Relaxed structures: Au6Cu2Ga

One point defect at a time was put into Au6Cu2Ga: Cu vacancy; Au-on-Cu antisite; Au-on-Ga antisite. The perfect cell has 36 atoms. Its lattice was held, and the atoms relaxed.

Au6Cu2Ga (C2/m), relaxed in r2SCAN:
{"group": "C2/m", "cell": {"a": 8.68, "b": 4.126, "c": 8.318, "beta": 104.42}, "sites": [["Au", "4i", 0.0026, 0, 0.3158], ["Au", "4i", 0.1558, 0.5, 0.9057], ["Au", "4i", 0.1659, 0.5, 0.5588], ["Cu", "4i", 0.1794, 0.5, 0.2357], ["Ga", "2a", 0, 0, 0]]}

Au6Cu2Ga (C2/m), relaxed in PBEsol:
{"group": "C2/m", "cell": {"a": 8.629, "b": 4.08, "c": 8.271, "beta": 104.88}, "sites": [["Au", "4i", 0.0013, 0, 0.3173], ["Au", "4i", 0.1586, 0.5, 0.9028], ["Au", "4i", 0.166, 0.5, 0.5574], ["Cu", "4i", 0.1771, 0.5, 0.2335], ["Ga", "2a", 0, 0, 0]]}

A neutral Cu vacancy in Au6Cu2Ga (C2/m), 36-atom cell, relaxed in r2SCAN:
35
Lattice="0 -8.2528 0 8.6801 0 -0.021 -2.0514 4.1264 8.061" pbc="T T T"
Au 7.116 -6.185 0.738
Au 7.116 -2.068 0.738
Au 2.741 -4.126 0.776
Au 2.789 0 0.768
Cu 1.098 -6.192 1.928
Cu 5.415 -4.126 1.876
Cu 1.098 -2.061 1.928
Cu 5.438 0 1.897
Au 3.74 -6.191 2.518
Au -0.613 -4.126 2.519
Au 3.74 -2.061 2.518
Au -0.586 0 2.54
Au 6.36 -6.202 3.541
Au 6.36 -2.051 3.541
Au 2.001 -4.126 3.589
Au 2.005 0 3.597
Au 4.66 -4.126 4.479
Au 0.308 -2.047 4.526
Au 4.638 0 4.502
Au 0.308 2.047 4.526
Au 7.269 -4.126 5.485
Au 2.928 -2.052 5.488
Au -1.383 0 5.522
Au 2.928 2.052 5.488
Cu 5.564 -2.056 6.149
Cu 5.564 2.056 6.149
Cu 1.219 -4.126 6.164
Au 3.778 -4.126 7.293
Au -0.513 -2.075 7.304
Au 3.802 0 7.286
Au -0.513 2.075 7.304
Ga 6.556 -4.126 8.009
Ga 2.202 -2.019 7.982
Ga -2.031 0 8.044
Ga 2.202 2.019 7.982

A neutral Cu vacancy in Au6Cu2Ga (C2/m), 36-atom cell, relaxed in PBEsol:
35
Lattice="0 -8.1593 0 8.629 0 -0.0558 -2.0718 4.0796 8.0073" pbc="T T T"
Au 7.051 -6.121 0.724
Au 7.051 -2.039 0.724
Au 2.714 -4.08 0.775
Au 2.741 0 0.768
Cu 5.354 -4.08 1.818
Cu 5.37 0 1.831
Cu 1.059 -6.123 1.884
Cu 1.059 -2.036 1.884
Au 3.68 -6.122 2.507
Au -0.64 -4.08 2.519
Au 3.68 -2.037 2.507
Au -0.621 0 2.544
Au 6.298 -6.127 3.495
Au 6.298 -2.032 3.495
Au 1.966 -4.08 3.557
Au 1.967 0 3.572
Au 4.608 -4.08 4.415
Au 4.594 0 4.428
Au 0.285 -2.028 4.478
Au 0.285 2.028 4.478
Au 7.21 -4.08 5.408
Au 2.89 -2.025 5.431
Au 2.89 2.025 5.431
Au -1.39 0 5.474
Cu 1.198 -4.08 6.125
Cu 5.516 -2.035 6.088
Cu 5.516 2.035 6.088
Au 3.775 -4.08 7.187
Au -0.503 -2.043 7.224
Au 3.805 0 7.185
Au -0.503 2.043 7.224
Ga 6.522 -4.08 7.94
Ga 2.192 -1.999 7.936
Ga 2.192 1.999 7.936
Ga -2.049 0 7.996

A neutral Au-on-Cu antisite in Au6Cu2Ga (C2/m), 36-atom cell, relaxed in r2SCAN:
36
Lattice="0 -8.2528 0 8.6801 0 -0.021 -2.0514 4.1264 8.061" pbc="T T T"
Ga 0.004 -4.126 0.027
Au 2.916 0 0.704
Au 7.103 -6.212 0.771
Au 7.103 -2.041 0.771
Au 2.613 -4.126 0.887
Cu 5.395 -4.126 1.808
Cu 1.046 -6.202 1.908
Cu 1.046 -2.051 1.908
Cu 5.436 0 1.901
Au 3.723 -6.178 2.511
Au 3.723 -2.075 2.511
Au -0.648 -4.126 2.552
Au -0.627 0 2.56
Au 6.332 -6.189 3.547
Au 6.332 -2.063 3.547
Au 2.007 0 3.458
Au 1.975 -4.126 3.601
Au 4.655 -4.126 4.449
Au 4.615 0 4.443
Au 0.287 -2.06 4.492
Au 0.287 2.06 4.492
Au 7.269 -4.126 5.466
Au 2.973 -2.115 5.471
Au 7.189 0 5.508
Au 2.973 2.115 5.471
Cu 1.209 -4.126 6.147
Cu 5.567 -2.106 6.152
Cu 5.567 2.106 6.152
Au 1.266 0 6.258
Au 4.036 0 7.233
Au 3.803 -4.126 7.301
Au -0.565 -2.119 7.329
Au -0.565 2.119 7.329
Ga 6.582 -4.126 8.029
Ga 2.32 -1.973 8.044
Ga 2.32 1.973 8.044

A neutral Au-on-Cu antisite in Au6Cu2Ga (C2/m), 36-atom cell, relaxed in PBEsol:
36
Lattice="0 -8.1593 0 8.629 0 -0.0558 -2.0718 4.0796 8.0073" pbc="T T T"
Ga 0.002 -4.08 0.02
Ga 8.614 0 -0.044
Au 7.042 -6.139 0.75
Au 7.042 -2.02 0.75
Au 2.833 0 0.722
Au 2.594 -4.08 0.875
Cu 5.344 -4.08 1.767
Cu 5.373 0 1.837
Cu 1.02 -6.14 1.87
Cu 1.02 -2.019 1.87
Au 3.674 -6.11 2.492
Au 7.968 -4.08 2.486
Au 3.674 -2.049 2.492
Au -0.659 0 2.563
Au 6.274 -6.115 3.5
Au 6.274 -2.044 3.5
Au 1.97 0 3.452
Au 1.949 -4.08 3.567
Au 4.611 -4.08 4.392
Au 0.269 -2.043 4.446
Au 4.576 0 4.38
Au 0.269 2.043 4.446
Au 7.214 -4.08 5.393
Au 2.941 -2.084 5.407
Au 7.141 0 5.417
Au 2.941 2.084 5.407
Cu 1.196 -4.08 6.119
Cu 5.522 -2.079 6.093
Cu 5.522 2.079 6.093
Au 1.242 0 6.209
Au 3.986 0 7.145
Au 3.793 -4.08 7.204
Au -0.556 -2.081 7.248
Au -0.556 2.081 7.248
Ga 2.27 -1.975 7.976
Ga 2.27 1.975 7.976

A neutral Au-on-Ga antisite in Au6Cu2Ga (C2/m), 36-atom cell, relaxed in r2SCAN:
{"group": "C2/m", "cell": {"a": 16.636, "b": 8.253, "c": 8.68, "beta": 104.42}, "sites": [["Au", "2a", 0, 0, 0], ["Au", "4i", 0.0453, 0, 0.3502], ["Au", "4i", 0.0498, 0.5, 0.3377], ["Au", "4i", 0.1566, 0.5, 0.0059], ["Au", "4i", 0.1647, 0, 0.9962], ["Au", "4i", 0.2166, 0, 0.3323], ["Au", "4i", 0.2211, 0.5, 0.3368], ["Au", "8j", 0.0525, 0.2531, 0.8307], ["Au", "8j", 0.1578, 0.251, 0.5009], ["Au", "8j", 0.225, 0.2526, 0.8323], ["Cu", "4i", 0.1188, 0.5, 0.6777], ["Cu", "4i", 0.1194, 0, 0.678], ["Cu", "8j", 0.1116, 0.2438, 0.1713], ["Ga", "2b", 0, 0.5, 0], ["Ga", "4h", 0, 0.2577, 0.5]]}

A neutral Au-on-Ga antisite in Au6Cu2Ga (C2/m), 36-atom cell, relaxed in PBEsol:
{"group": "C2/m", "cell": {"a": 16.542, "b": 8.159, "c": 8.629, "beta": 104.88}, "sites": [["Au", "2a", 0, 0, 0], ["Au", "4i", 0.0465, 0, 0.3479], ["Au", "4i", 0.0504, 0.5, 0.3363], ["Au", "4i", 0.1575, 0.5, 0.0041], ["Au", "4i", 0.1646, 0, 0.996], ["Au", "4i", 0.2177, 0, 0.3329], ["Au", "4i", 0.2212, 0.5, 0.3358], ["Au", "8j", 0.053, 0.2526, 0.8307], ["Au", "8j", 0.1585, 0.2509, 0.5003], ["Au", "8j", 0.2249, 0.2523, 0.8325], ["Cu", "4i", 0.1179, 0.5, 0.6762], ["Cu", "4i", 0.1186, 0, 0.6763], ["Cu", "8j", 0.1116, 0.2441, 0.1708], ["Ga", "2b", 0, 0.5, 0], ["Ga", "4h", 0, 0.257, 0.5]]}
